Computed properties of TiSn2Pt2Se10 (P3m1)

The starting structure is that of SnSe2 (P-3m1), with 2/5 of the Sn replaced by Pt and 1/5 of the Sn replaced by Ti in one ordered arrangement.

We optimised the atoms and lattice with plane-wave r2SCAN+rVV10 in VASP, keeping the symmetry. For comparison we relaxed it with rev-vdW-DF2 (VASP) and vdW-DF2 (VASP).

Computing times, on virtual CPUs of a shared Intel Xeon server
Method | k-points | One run
r2SCAN+rVV10 (VASP) | 8×8×1 | 9.9 min on 16 CPUs
rev-vdW-DF2 (VASP) | 8×8×1 | 4.5 min on 8 CPUs
vdW-DF2 (VASP) | 8×8×1 | 2.1 min on 8 CPUs
r2SCAN0 (VASP) | 5×5×1 | 35 min on 16 CPUs
One run is the wall time to compute the 15-atom cell from scratch, at fixed geometry with those k-points, plus any analysis of its bands, orbitals and charges, which differs between methods.

vdW-DF2 is the second nonlocal van der Waals functional, made for molecules.

data_TiSn2Pt2Se10
_symmetry_space_group_name_H-M 'P3m1'
_symmetry_Int_Tables_number 156
_cell_length_a 3.742
_cell_length_b 3.742
_cell_length_c 29.045
_cell_angle_alpha 90
_cell_angle_beta 90
_cell_angle_gamma 120
loop_
_atom_site_label
_atom_site_fract_x
_atom_site_fract_y
_atom_site_fract_z
Ti1 0 0 0.985
Se1 0.6667 0.3333 0.1392
Se2 0.3333 0.6667 0.0343
Se3 0.6667 0.3333 0.3576
Se4 0.3333 0.6667 0.2498
Se5 0.6667 0.3333 0.5699
Se6 0.3333 0.6667 0.4683
Se7 0.6667 0.3333 0.7489
Se8 0.3333 0.6667 0.659
Se9 0.6667 0.3333 0.935
Se10 0.3333 0.6667 0.838
Sn1 0 0 0.1944
Sn2 0 0 0.4128
Pt1 0 0 0.6147
Pt2 0 0 0.7932

Ti has 6 Se at 2.59 to 2.60 Å; Sn has 6 Se at 2.69 to 2.70 Å; Pt has 6 Se at 2.51 to 2.52 Å.

Formation energy (eV/atom): r2SCAN+rVV10 gives −0.602, rev-vdW-DF2 gives −0.499, vdW-DF2 gives −0.442
Volume per atom (Å³): r2SCAN+rVV10 gives 23.48, rev-vdW-DF2 gives 23.10, vdW-DF2 gives 26.66

It has no band gap in r2SCAN+rVV10.